Relaxed structures from a DFT study of Sc on Zr's site in ZrO2 (Pca21)

They can include metastable forms and reference structures, such as a clean host or a free molecule. Learned potentials proposed many of the starting structures, and made any amorphous part.

A periodic cell (O64ScZr31, charge +1), relaxed in HSE06:
96
Lattice="10.5722 0 0 5.2861 -10.1442 0 5.2861 0 -10.1948" pbc="T T T"
Zr 16.009 -8.949 -10.19
Zr 13.417 -6.128 -10.152
Zr 10.724 -3.892 -10.178
Zr 16.004 -3.831 -10.174
Zr 13.358 -1.175 -10.177
Zr 18.52 -6.185 -10.099
Sc 10.73 -9.215 -10.031
O 14.654 -9.966 -8.93
O 19.896 -10.043 -8.856
O 11.987 -5.248 -8.905
O 17.261 -5.216 -8.876
O 9.334 -4.894 -8.908
O 14.632 -4.894 -8.909
O 6.733 -0.23 -8.885
O 11.987 -0.159 -8.92
O 8.699 -7.321 -8.504
O 16.599 -7.887 -8.443
O 13.925 -7.276 -8.416
O 5.99 -2.875 -8.35
O 11.274 -2.869 -8.395
O 8.646 -2.198 -8.384
O 13.915 -2.239 -8.37
O 11.296 -7.988 -8.29
Zr 18.347 -8.973 -7.662
Zr 13.026 -8.942 -7.628
Zr 10.409 -6.293 -7.644
Zr 15.669 -6.266 -7.61
Zr 13.021 -3.876 -7.609
Zr 7.774 -3.85 -7.602
Zr 5.107 -1.212 -7.6
Zr 10.393 -1.188 -7.643
O 14.417 -9.975 -6.37
O 6.469 -5.239 -6.355
O 9.109 -4.919 -6.353
O 14.393 -4.907 -6.356
O 11.775 -0.179 -6.383
O 9.119 -9.973 -6.341
O 11.751 -5.259 -6.34
O 6.481 -0.176 -6.343
O 7.2 -7.926 -5.919
O 12.507 -7.949 -5.787
O 9.834 -7.291 -5.847
O 15.122 -7.277 -5.849
O 7.203 -2.854 -5.821
O 12.474 -2.876 -5.826
O 4.544 -2.207 -5.819
O 9.842 -2.218 -5.838
Zr 10.736 -8.955 -5.086
Zr 16.017 -8.962 -5.127
Zr 8.086 -6.286 -5.098
Zr 13.365 -6.261 -5.063
Zr 5.444 -3.872 -5.105
Zr 10.719 -3.888 -5.067
Zr 8.095 -1.168 -5.083
Zr 13.368 -1.205 -5.097
O 9.346 -9.972 -3.807
O 14.663 -9.955 -3.819
O 12.017 -5.25 -3.782
O 6.722 -5.229 -3.827
O 9.36 -4.909 -3.801
O 14.657 -4.865 -3.818
O 6.719 -0.17 -3.804
O 12 -0.181 -3.845
O 6.083 -7.91 -3.419
O 11.303 -7.923 -3.279
O 8.65 -7.298 -3.296
O 6.007 -2.854 -3.295
O 11.297 -2.876 -3.251
O 3.346 -2.207 -3.273
O 8.659 -2.184 -3.279
O 14.015 -7.278 -3.244
Zr 5.223 -6.213 -2.662
Zr 7.756 -9.019 -2.623
Zr 13.069 -8.952 -2.546
Zr 10.388 -6.265 -2.541
Zr 13.052 -3.897 -2.517
Zr 7.765 -3.845 -2.541
Zr 5.12 -1.19 -2.543
Zr 10.41 -1.162 -2.527
O 14.398 -9.968 -1.255
O 9.111 -9.938 -1.264
O 6.514 -5.172 -1.295
O 3.857 -5.126 -1.255
O 1.265 -0.196 -1.286
O 6.463 -0.144 -1.264
O 11.724 -5.243 -1.229
O 9.142 -4.842 -1.248
O 5.478 -7.447 -0.86
O 6.904 -7.759 -0.804
O 9.729 -7.299 -0.756
O 4.545 -2.245 -0.771
O 12.566 -7.899 -0.749
O 1.949 -2.919 -0.698
O 7.205 -2.84 -0.734
O 9.872 -2.16 -0.71
Zr 2.806 -1.184 -0.007

A periodic cell (O64ScZr31, charge -1), relaxed in HSE06:
96
Lattice="10.5722 0 0 5.2861 -10.1442 0 5.2861 0 -10.1948" pbc="T T T"
Zr 16.019 -8.958 -10.192
Sc 10.752 -8.945 -10.162
Zr 13.367 -6.274 -10.191
Zr 18.693 -6.278 -10.192
Zr 10.733 -3.873 -10.188
Zr 16.026 -3.894 -10.184
Zr 13.394 -1.174 -10.192
O 14.645 -9.971 -8.922
O 19.918 -9.973 -8.916
O 12.018 -5.237 -8.914
O 17.302 -5.248 -8.911
O 9.376 -4.9 -8.912
O 14.661 -4.9 -8.909
O 6.724 -0.188 -8.898
O 11.998 -0.181 -8.923
O 16.576 -7.947 -8.38
O 8.642 -7.267 -8.366
O 13.94 -7.279 -8.386
O 6.002 -2.87 -8.379
O 11.291 -2.869 -8.375
O 8.647 -2.21 -8.382
O 13.936 -2.21 -8.38
O 11.306 -7.927 -8.339
Zr 18.348 -8.968 -7.66
Zr 5.121 -1.164 -7.663
Zr 13.027 -8.955 -7.649
Zr 10.415 -6.271 -7.639
Zr 15.698 -6.263 -7.644
Zr 7.765 -3.886 -7.641
Zr 13.056 -3.885 -7.638
Zr 10.398 -1.185 -7.65
O 9.136 -9.967 -6.365
O 14.419 -9.974 -6.374
O 6.485 -5.245 -6.362
O 11.776 -5.244 -6.363
O 9.128 -4.898 -6.359
O 14.419 -4.9 -6.363
O 6.486 -0.173 -6.358
O 11.782 -0.179 -6.379
O 7.22 -7.942 -5.841
O 12.508 -7.946 -5.813
O 9.864 -7.271 -5.817
O 15.145 -7.277 -5.838
O 7.215 -2.869 -5.83
O 12.503 -2.871 -5.827
O 4.572 -2.204 -5.834
O 9.86 -2.205 -5.838
Zr 10.742 -8.956 -5.083
Zr 16.032 -8.961 -5.106
Zr 8.094 -6.265 -5.085
Zr 13.388 -6.261 -5.087
Zr 5.45 -3.883 -5.086
Zr 10.739 -3.884 -5.086
Zr 8.1 -1.187 -5.091
Zr 13.389 -1.188 -5.093
O 9.375 -9.979 -3.818
O 14.666 -9.971 -3.829
O 6.741 -5.235 -3.815
O 12.018 -5.245 -3.816
O 9.379 -4.902 -3.813
O 14.664 -4.908 -3.81
O 6.736 -0.174 -3.814
O 12.015 -0.169 -3.832
O 6.004 -7.932 -3.31
O 11.286 -7.943 -3.276
O 8.648 -7.28 -3.284
O 13.927 -7.28 -3.287
O 6.003 -2.863 -3.284
O 11.29 -2.866 -3.28
O 3.361 -2.207 -3.284
O 8.651 -2.211 -3.296
Zr 7.74 -8.957 -2.524
Zr 13.063 -8.965 -2.534
Zr 5.117 -6.283 -2.509
Zr 10.406 -6.265 -2.539
Zr 7.768 -3.879 -2.536
Zr 13.048 -3.884 -2.537
Zr 5.122 -1.185 -2.538
Zr 10.418 -1.167 -2.523
O 9.136 -9.963 -1.269
O 14.39 -10.012 -1.299
O 11.776 -5.251 -1.27
O 6.481 -5.229 -1.266
O 3.843 -4.882 -1.263
O 9.125 -4.907 -1.267
O 1.227 -0.195 -1.279
O 6.478 -0.17 -1.27
O 7.215 -7.917 -0.763
O 12.494 -7.95 -0.729
O 4.548 -7.265 -0.747
O 9.861 -7.272 -0.73
O 1.927 -2.878 -0.727
O 7.208 -2.86 -0.736
O 4.563 -2.194 -0.734
O 9.857 -2.222 -0.735
Zr 2.78 -1.168 -0.001

A periodic cell (O64ScZr31, net moment 1 μB), relaxed in HSE06:
96
Lattice="10.5722 0 0 5.2861 -10.1442 0 5.2861 0 -10.1948" pbc="T T T"
Zr 16.026 -8.967 -10.184
Zr 13.365 -6.282 -10.183
Zr 10.734 -3.881 -10.187
Zr 15.998 -3.871 -10.173
Zr 13.394 -1.17 -10.193
Sc 10.819 -9.088 -10.122
Zr 18.605 -6.2 -10.147
O 14.662 -9.972 -8.927
O 19.93 -9.991 -8.908
O 12.018 -5.245 -8.916
O 17.288 -5.227 -8.894
O 9.372 -4.908 -8.926
O 14.658 -4.911 -8.909
O 6.741 -0.205 -8.893
O 12.01 -0.173 -8.923
O 11.303 -7.938 -8.351
O 16.588 -7.929 -8.4
O 8.64 -7.255 -8.371
O 13.942 -7.285 -8.382
O 5.997 -2.867 -8.369
O 11.288 -2.871 -8.387
O 8.656 -2.208 -8.38
O 13.937 -2.22 -8.396
Zr 18.356 -8.958 -7.66
Zr 13.035 -8.952 -7.638
Zr 10.413 -6.279 -7.637
Zr 15.69 -6.263 -7.629
Zr 7.769 -3.864 -7.623
Zr 13.05 -3.884 -7.643
Zr 5.114 -1.176 -7.641
Zr 10.412 -1.186 -7.645
O 9.132 -9.963 -6.359
O 14.425 -9.968 -6.376
O 6.484 -5.236 -6.36
O 11.774 -5.248 -6.357
O 9.129 -4.894 -6.361
O 14.41 -4.898 -6.368
O 6.486 -0.168 -6.357
O 11.782 -0.171 -6.377
O 7.212 -7.933 -5.853
O 12.506 -7.944 -5.809
O 9.86 -7.271 -5.819
O 15.139 -7.264 -5.824
O 7.211 -2.857 -5.832
O 12.495 -2.864 -5.833
O 4.559 -2.196 -5.834
O 9.856 -2.2 -5.836
Zr 10.734 -8.958 -5.081
Zr 16.033 -8.953 -5.108
Zr 8.098 -6.265 -5.095
Zr 13.369 -6.253 -5.09
Zr 5.45 -3.863 -5.107
Zr 10.736 -3.88 -5.085
Zr 8.102 -1.175 -5.097
Zr 13.375 -1.181 -5.089
O 9.37 -9.976 -3.814
O 14.656 -9.961 -3.832
O 6.727 -5.233 -3.82
O 12.015 -5.243 -3.803
O 9.37 -4.897 -3.813
O 14.655 -4.881 -3.837
O 6.728 -0.177 -3.817
O 12.005 -0.156 -3.826
O 6.012 -7.917 -3.316
O 11.299 -7.941 -3.272
O 8.65 -7.279 -3.285
O 13.956 -7.265 -3.26
O 6 -2.867 -3.288
O 11.292 -2.864 -3.277
O 3.355 -2.202 -3.279
O 8.65 -2.204 -3.294
Zr 13.071 -8.968 -2.555
Zr 5.144 -6.218 -2.63
Zr 7.744 -8.953 -2.522
Zr 10.399 -6.263 -2.542
Zr 7.769 -3.865 -2.538
Zr 13.042 -3.877 -2.527
Zr 5.122 -1.183 -2.545
Zr 10.417 -1.163 -2.539
O 9.146 -9.962 -1.268
O 14.423 -9.986 -1.292
O 6.442 -5.27 -1.263
O 3.834 -4.943 -1.276
O 9.101 -4.915 -1.264
O 1.256 -0.235 -1.278
O 6.495 -0.153 -1.273
O 11.745 -5.24 -1.249
O 4.555 -7.349 -0.754
O 7.177 -7.927 -0.749
O 12.592 -7.921 -0.734
O 9.871 -7.286 -0.732
O 1.936 -2.9 -0.708
O 7.208 -2.869 -0.742
O 4.567 -2.211 -0.749
O 9.854 -2.208 -0.745
Zr 2.81 -1.19 -0.006

A periodic cell (O64ScZr31, charge +1), relaxed in DD-RSH-CAM:
96
Lattice="10.5722 0 0 5.2861 -10.1442 0 5.2861 0 -10.1948" pbc="T T T"
Zr 16.006 -8.946 -10.174
Zr 10.722 -3.881 -10.163
Zr 16 -3.827 -10.159
Zr 8.087 -1.19 -10.188
Zr 13.358 -1.18 -10.165
Zr 18.503 -6.187 -10.081
Zr 13.419 -6.137 -10.134
Sc 10.735 -9.199 -10.015
O 14.68 -9.986 -8.923
O 12.005 -5.229 -8.897
O 17.276 -5.19 -8.859
O 9.358 -4.915 -8.906
O 14.657 -4.917 -8.9
O 6.753 -0.201 -8.882
O 12.014 -0.137 -8.912
O 19.917 -10.058 -8.848
O 16.615 -7.866 -8.467
O 8.714 -7.342 -8.523
O 13.94 -7.3 -8.434
O 6.002 -2.849 -8.371
O 11.289 -2.846 -8.416
O 13.931 -2.262 -8.396
O 8.659 -2.22 -8.406
O 11.314 -7.96 -8.318
Zr 18.351 -8.966 -7.644
Zr 13.029 -8.935 -7.611
Zr 10.404 -6.294 -7.627
Zr 15.676 -6.275 -7.596
Zr 13.021 -3.872 -7.595
Zr 7.775 -3.844 -7.586
Zr 5.109 -1.213 -7.584
Zr 10.394 -1.195 -7.628
O 14.392 -9.997 -6.36
O 14.366 -4.93 -6.352
O 11.747 -0.16 -6.377
O 9.092 -9.993 -6.33
O 6.438 -5.217 -6.343
O 11.721 -5.239 -6.332
O 9.081 -4.938 -6.344
O 6.455 -0.153 -6.337
O 17.754 -7.899 -5.942
O 9.816 -7.315 -5.873
O 15.103 -7.304 -5.868
O 9.82 -2.243 -5.861
O 12.491 -7.927 -5.808
O 12.456 -2.854 -5.846
O 7.179 -2.827 -5.847
O 4.521 -2.233 -5.843
Zr 16.016 -8.956 -5.112
Zr 10.732 -8.948 -5.071
Zr 8.081 -6.295 -5.084
Zr 5.439 -3.866 -5.087
Zr 10.714 -3.881 -5.052
Zr 8.088 -1.175 -5.067
Zr 13.362 -1.212 -5.081
Zr 13.363 -6.266 -5.047
O 9.368 -9.988 -3.797
O 14.686 -9.977 -3.811
O 6.742 -5.216 -3.814
O 12.041 -5.229 -3.773
O 9.383 -4.929 -3.795
O 14.676 -4.882 -3.814
O 6.738 -0.153 -3.8
O 12.02 -0.162 -3.836
O 6.105 -7.889 -3.44
O 11.319 -7.9 -3.303
O 8.675 -7.325 -3.325
O 14.03 -7.301 -3.264
O 11.313 -2.855 -3.272
O 6.021 -2.833 -3.314
O 3.362 -2.228 -3.293
O 8.676 -2.207 -3.304
Zr 5.232 -6.214 -2.652
Zr 7.767 -9.017 -2.609
Zr 13.068 -8.95 -2.535
Zr 10.39 -6.272 -2.53
Zr 13.059 -3.892 -2.5
Zr 7.767 -3.837 -2.526
Zr 5.124 -1.194 -2.527
Zr 10.413 -1.171 -2.513
O 9.092 -9.962 -1.254
O 14.379 -9.986 -1.251
O 3.829 -5.15 -1.251
O 6.489 -5.148 -1.286
O 1.242 -0.182 -1.275
O 6.44 -0.124 -1.257
O 11.7 -5.226 -1.222
O 9.12 -4.858 -1.242
O 5.505 -7.47 -0.885
O 12.555 -7.879 -0.775
O 6.923 -7.749 -0.831
O 9.726 -7.319 -0.776
O 7.188 -2.814 -0.762
O 4.527 -2.265 -0.79
O 1.932 -2.897 -0.717
O 9.854 -2.183 -0.736

A periodic cell (O64ScZr31, charge -1), relaxed in DD-RSH-CAM:
96
Lattice="10.5722 0 0 5.2861 -10.1442 0 5.2861 0 -10.1948" pbc="T T T"
Zr 16.014 -8.953 -10.176
Zr 13.366 -6.278 -10.174
Zr 18.691 -6.285 -10.176
Zr 10.73 -3.868 -10.173
Zr 16.024 -3.888 -10.169
Zr 8.063 -1.173 -10.18
Zr 13.392 -1.182 -10.174
Sc 10.753 -8.939 -10.144
O 14.671 -9.99 -8.913
O 19.94 -9.994 -8.908
O 12.047 -5.216 -8.908
O 17.33 -5.228 -8.904
O 9.404 -4.921 -8.905
O 14.689 -4.92 -8.9
O 6.753 -0.171 -8.886
O 12.025 -0.16 -8.916
O 11.325 -7.901 -8.361
O 16.593 -7.925 -8.404
O 8.658 -7.289 -8.387
O 13.958 -7.301 -8.408
O 6.018 -2.848 -8.402
O 11.306 -2.846 -8.399
O 8.663 -2.232 -8.405
O 13.952 -2.235 -8.401
Zr 18.351 -8.963 -7.645
Zr 13.028 -8.947 -7.635
Zr 10.42 -6.277 -7.625
Zr 15.702 -6.268 -7.629
Zr 7.768 -3.88 -7.627
Zr 13.057 -3.88 -7.623
Zr 5.123 -1.167 -7.65
Zr 10.4 -1.19 -7.635
O 9.107 -9.988 -6.356
O 14.391 -9.995 -6.365
O 6.459 -5.224 -6.354
O 11.749 -5.224 -6.353
O 9.099 -4.919 -6.351
O 14.391 -4.921 -6.356
O 11.755 -0.159 -6.371
O 6.46 -0.153 -6.348
O 7.205 -7.92 -5.864
O 15.13 -7.299 -5.862
O 7.199 -2.847 -5.853
O 4.556 -2.225 -5.859
O 9.844 -2.228 -5.861
O 12.492 -7.923 -5.834
O 9.848 -7.294 -5.841
O 12.486 -2.848 -5.849
Zr 10.739 -8.95 -5.067
Zr 16.029 -8.955 -5.089
Zr 8.093 -6.272 -5.07
Zr 13.387 -6.268 -5.07
Zr 5.446 -3.878 -5.071
Zr 10.735 -3.878 -5.071
Zr 8.098 -1.194 -5.075
Zr 13.387 -1.195 -5.077
O 9.404 -10 -3.811
O 14.693 -9.992 -3.82
O 6.77 -5.213 -3.81
O 12.046 -5.224 -3.809
O 9.406 -4.922 -3.805
O 14.691 -4.928 -3.802
O 6.764 -0.153 -3.807
O 12.043 -0.149 -3.826
O 6.02 -7.91 -3.332
O 11.302 -7.92 -3.299
O 8.664 -7.303 -3.306
O 13.944 -7.303 -3.309
O 6.019 -2.84 -3.307
O 11.307 -2.844 -3.304
O 3.377 -2.23 -3.306
O 8.667 -2.234 -3.317
Zr 7.742 -8.953 -2.508
Zr 13.063 -8.958 -2.52
Zr 5.119 -6.289 -2.494
Zr 10.409 -6.27 -2.525
Zr 7.769 -3.873 -2.522
Zr 13.051 -3.878 -2.522
Zr 5.125 -1.19 -2.523
Zr 10.425 -1.172 -2.508
O 9.108 -9.983 -1.261
O 14.36 -10.037 -1.297
O 6.454 -5.209 -1.258
O 11.748 -5.23 -1.262
O 3.815 -4.904 -1.255
O 9.097 -4.927 -1.26
O 1.202 -0.176 -1.27
O 6.452 -0.149 -1.26
O 7.199 -7.89 -0.788
O 12.476 -7.928 -0.752
O 4.528 -7.286 -0.771
O 9.844 -7.294 -0.755
O 1.911 -2.855 -0.75
O 7.191 -2.838 -0.759
O 4.547 -2.217 -0.758
O 9.84 -2.245 -0.76

A periodic cell (O64ScZr31, net moment 1 μB), relaxed in DD-RSH-CAM:
96
Lattice="10.5722 0 0 5.2861 -10.1442 0 5.2861 0 -10.1948" pbc="T T T"
Zr 16.024 -8.96 -10.17
Zr 13.362 -6.29 -10.169
Zr 10.73 -3.878 -10.173
Zr 15.992 -3.863 -10.157
Zr 8.096 -1.197 -10.188
Zr 13.392 -1.174 -10.179
Sc 10.832 -9.088 -10.098
Zr 18.595 -6.209 -10.131
O 14.689 -9.993 -8.92
O 19.956 -10.014 -8.898
O 12.044 -5.224 -8.91
O 17.311 -5.206 -8.885
O 9.394 -4.93 -8.922
O 14.684 -4.931 -8.901
O 6.771 -0.187 -8.881
O 12.037 -0.153 -8.916
O 11.323 -7.916 -8.37
O 16.604 -7.903 -8.423
O 8.653 -7.277 -8.394
O 13.96 -7.307 -8.403
O 6.013 -2.844 -8.391
O 11.303 -2.849 -8.409
O 8.672 -2.231 -8.405
O 13.952 -2.244 -8.42
Zr 18.359 -8.952 -7.646
Zr 13.039 -8.944 -7.618
Zr 10.414 -6.286 -7.627
Zr 15.691 -6.267 -7.613
Zr 7.771 -3.857 -7.608
Zr 13.051 -3.879 -7.629
Zr 5.116 -1.183 -7.626
Zr 10.414 -1.192 -7.631
O 9.104 -9.984 -6.351
O 14.4 -9.989 -6.368
O 6.457 -5.215 -6.352
O 9.1 -4.915 -6.355
O 14.381 -4.92 -6.361
O 11.755 -0.15 -6.369
O 11.746 -5.23 -6.349
O 6.46 -0.148 -6.349
O 7.195 -7.911 -5.876
O 7.194 -2.833 -5.855
O 12.477 -2.842 -5.857
O 4.54 -2.218 -5.858
O 9.839 -2.224 -5.86
O 12.489 -7.922 -5.828
O 9.842 -7.294 -5.844
O 15.123 -7.286 -5.845
Zr 10.729 -8.953 -5.068
Zr 16.03 -8.948 -5.091
Zr 8.096 -6.274 -5.08
Zr 13.365 -6.259 -5.074
Zr 5.447 -3.852 -5.097
Zr 10.732 -3.874 -5.071
Zr 8.099 -1.18 -5.081
Zr 13.371 -1.188 -5.074
O 9.396 -9.998 -3.808
O 14.679 -9.979 -3.823
O 6.75 -5.214 -3.812
O 12.041 -5.223 -3.795
O 9.395 -4.917 -3.807
O 14.682 -4.897 -3.836
O 6.752 -0.157 -3.81
O 12.031 -0.135 -3.818
O 6.028 -7.892 -3.337
O 11.314 -7.918 -3.297
O 8.666 -7.301 -3.307
O 13.976 -7.283 -3.274
O 6.016 -2.847 -3.313
O 11.306 -2.841 -3.3
O 3.37 -2.226 -3.302
O 8.665 -2.226 -3.317
Zr 5.153 -6.212 -2.628
Zr 13.069 -8.961 -2.541
Zr 7.748 -8.947 -2.505
Zr 10.401 -6.268 -2.527
Zr 7.773 -3.858 -2.523
Zr 13.042 -3.871 -2.511
Zr 5.125 -1.192 -2.531
Zr 10.42 -1.166 -2.523
O 9.123 -9.985 -1.262
O 14.398 -10 -1.287
O 6.415 -5.25 -1.258
O 3.802 -4.968 -1.273
O 9.073 -4.935 -1.258
O 1.237 -0.22 -1.267
O 6.469 -0.134 -1.268
O 11.717 -5.22 -1.237
O 7.171 -7.908 -0.769
O 12.576 -7.901 -0.757
O 4.56 -7.36 -0.763
O 9.857 -7.307 -0.755
O 7.192 -2.845 -0.764
O 4.549 -2.236 -0.773
O 9.837 -2.229 -0.769
O 1.918 -2.878 -0.73
